Relaxed structures: CH4N2Se

Hydrostatic pressure was applied to CH4N2Se. The atoms and the lattice relaxed at each pressure.

CH4N2Se (Pmc21), at 1 GPa, relaxed in HSE06+D3 (VASP) (doubtful: two programs disagree under rVV10):
{"group": "Pmc2_1", "cell": {"a": 8.566, "b": 5.646, "c": 7.312}, "sites": [["C", "2a", 0, 0.025, 0.0779], ["C", "2b", 0.5, 0.387, 0.8984], ["H", "4c", 0.1328, 0.2633, 0.634], ["H", "4c", 0.237, 0.0075, 0.5784], ["H", "4c", 0.2635, 0.4215, 0.8965], ["H", "4c", 0.3676, 0.3583, 0.2787], ["N", "4c", 0.1329, 0.0901, 0.5985], ["N", "4c", 0.3667, 0.4874, 0.8504], ["Se", "2a", 0, 0.3457, 0.0178], ["Se", "2b", 0.5, 0.1082, 0.0347]]}

CH4N2Se (Pmc21), at 1 GPa, relaxed in rVV10 (our DFT code) (doubtful: two programs disagree under rVV10):
{"group": "Pmc2_1", "cell": {"a": 8.598, "b": 5.612, "c": 7.265}, "sites": [["C", "2a", 0, 0.0374, 0.0897], ["C", "2b", 0.5, 0.3946, 0.8839], ["H", "4c", 0.1332, 0.2547, 0.6502], ["H", "4c", 0.2384, 0.0018, 0.0852], ["H", "4c", 0.2621, 0.435, 0.8882], ["H", "4c", 0.3673, 0.3383, 0.2727], ["N", "4c", 0.1338, 0.0784, 0.6145], ["N", "4c", 0.3658, 0.4995, 0.8382], ["Se", "2a", 0, 0.3623, 0.0186], ["Se", "2b", 0.5, 0.1, 0.0115]]}

CH4N2Se (Pmc21), at 1 GPa, relaxed in r2SCAN+D3(BJ) (our DFT code) (doubtful: two programs disagree under rVV10):
{"group": "Pmc2_1", "cell": {"a": 8.511, "b": 5.661, "c": 7.118}, "sites": [["C", "2a", 0, 0.0089, 0.0825], ["C", "2b", 0.5, 0.3827, 0.8951], ["H", "4c", 0.1345, 0.282, 0.6283], ["H", "4c", 0.2386, 0.022, 0.5818], ["H", "4c", 0.262, 0.4178, 0.8957], ["H", "4c", 0.3663, 0.3589, 0.2769], ["N", "4c", 0.1341, 0.1072, 0.5983], ["N", "4c", 0.3654, 0.4838, 0.8464], ["Se", "2a", 0, 0.3329, 0.0357], ["Se", "2b", 0.5, 0.1028, 0.0335]]}

CH4N2Se (Pmc21), at 2 GPa, relaxed in HSE06+D3 (VASP) (doubtful: two programs disagree under rVV10):
{"group": "Pmc2_1", "cell": {"a": 8.415, "b": 5.652, "c": 6.969}, "sites": [["C", "2a", 0, 0.0064, 0.0825], ["C", "2b", 0.5, 0.385, 0.8974], ["H", "4c", 0.1365, 0.286, 0.6194], ["H", "4c", 0.2408, 0.0238, 0.5793], ["H", "4c", 0.2596, 0.4178, 0.8973], ["H", "4c", 0.3643, 0.3555, 0.2798], ["N", "4c", 0.1354, 0.1095, 0.5957], ["N", "4c", 0.3642, 0.487, 0.8503], ["Se", "2a", 0, 0.3317, 0.0437], ["Se", "2b", 0.5, 0.1026, 0.0346]]}

CH4N2Se (Pmc21), at 2 GPa, relaxed in rVV10 (our DFT code) (doubtful: two programs disagree under rVV10):
{"group": "Pmc2_1", "cell": {"a": 8.45, "b": 5.629, "c": 6.973}, "sites": [["C", "2a", 0, 0.015, 0.0894], ["C", "2b", 0.5, 0.3962, 0.8849], ["H", "4c", 0.1374, 0.2794, 0.6374], ["H", "4c", 0.2422, 0.0164, 0.5833], ["H", "4c", 0.2583, 0.4342, 0.892], ["H", "4c", 0.3637, 0.3324, 0.2786], ["N", "4c", 0.1364, 0.1016, 0.6072], ["N", "4c", 0.3632, 0.4972, 0.3416], ["Se", "2a", 0, 0.3446, 0.0377], ["Se", "2b", 0.5, 0.0981, 0.0096]]}

CH4N2Se (Pmc21), at 2 GPa, relaxed in r2SCAN+D3(BJ) (our DFT code) (doubtful: two programs disagree under rVV10):
{"group": "Pmc2_1", "cell": {"a": 8.369, "b": 5.653, "c": 6.855}, "sites": [["C", "2a", 0, 0.0019, 0.587], ["C", "2b", 0.5, 0.3859, 0.893], ["H", "4c", 0.1378, 0.2955, 0.6186], ["H", "4c", 0.2423, 0.031, 0.5821], ["H", "4c", 0.2582, 0.4193, 0.8954], ["H", "4c", 0.3631, 0.3508, 0.2783], ["N", "4c", 0.1365, 0.1182, 0.5981], ["N", "4c", 0.363, 0.4891, 0.8465], ["Se", "2a", 0, 0.3251, 0.0554], ["Se", "2b", 0.5, 0.1002, 0.0283]]}

CH4N2Se (Pmc21), at 3 GPa, relaxed in HSE06+D3 (VASP) (doubtful: two programs disagree under rVV10):
{"group": "Pmc2_1", "cell": {"a": 8.313, "b": 5.595, "c": 6.827}, "sites": [["C", "2a", 0, 0.0121, 0.0892], ["C", "2b", 0.5, 0.3974, 0.8876], ["H", "4c", 0.1382, 0.2822, 0.6305], ["H", "4c", 0.2434, 0.0184, 0.5822], ["H", "4c", 0.257, 0.4324, 0.8929], ["H", "4c", 0.3625, 0.3334, 0.2794], ["N", "4c", 0.1371, 0.1042, 0.6045], ["N", "4c", 0.3625, 0.4963, 0.3451], ["Se", "2a", 0, 0.3393, 0.045], ["Se", "2b", 0.5, 0.1017, 0.0105]]}

CH4N2Se (Pmc21), at 3 GPa, relaxed in rVV10 (our DFT code) (doubtful: two programs disagree under rVV10):
{"group": "Pmc2_1", "cell": {"a": 8.328, "b": 5.624, "c": 6.79}, "sites": [["C", "2a", 0, 0.0079, 0.0921], ["C", "2b", 0.5, 0.4036, 0.8823], ["H", "4c", 0.1403, 0.2878, 0.6334], ["H", "4c", 0.2453, 0.0217, 0.5835], ["H", "4c", 0.2551, 0.4398, 0.8915], ["H", "4c", 0.3609, 0.3208, 0.2816], ["N", "4c", 0.1384, 0.1088, 0.6072], ["N", "4c", 0.3611, 0.4878, 0.3422], ["Se", "2a", 0, 0.3394, 0.0495], ["Se", "2b", 0.5, 0.0993, 0.999]]}

CH4N2Se (Pmc21), at 3 GPa, relaxed in r2SCAN+D3(BJ) (our DFT code) (doubtful: two programs disagree under rVV10):
{"group": "Pmc2_1", "cell": {"a": 8.242, "b": 5.607, "c": 6.733}, "sites": [["C", "2a", 0, 0.0029, 0.0927], ["C", "2b", 0.5, 0.4026, 0.8841], ["H", "4c", 0.1402, 0.2923, 0.6273], ["H", "4c", 0.2455, 0.0263, 0.5837], ["H", "4c", 0.2548, 0.4372, 0.8915], ["H", "4c", 0.3606, 0.3244, 0.2815], ["N", "4c", 0.1386, 0.1136, 0.6059], ["N", "4c", 0.3609, 0.4894, 0.3439], ["Se", "2a", 0, 0.3317, 0.0571], ["Se", "2b", 0.5, 0.1023, 0.0003]]}
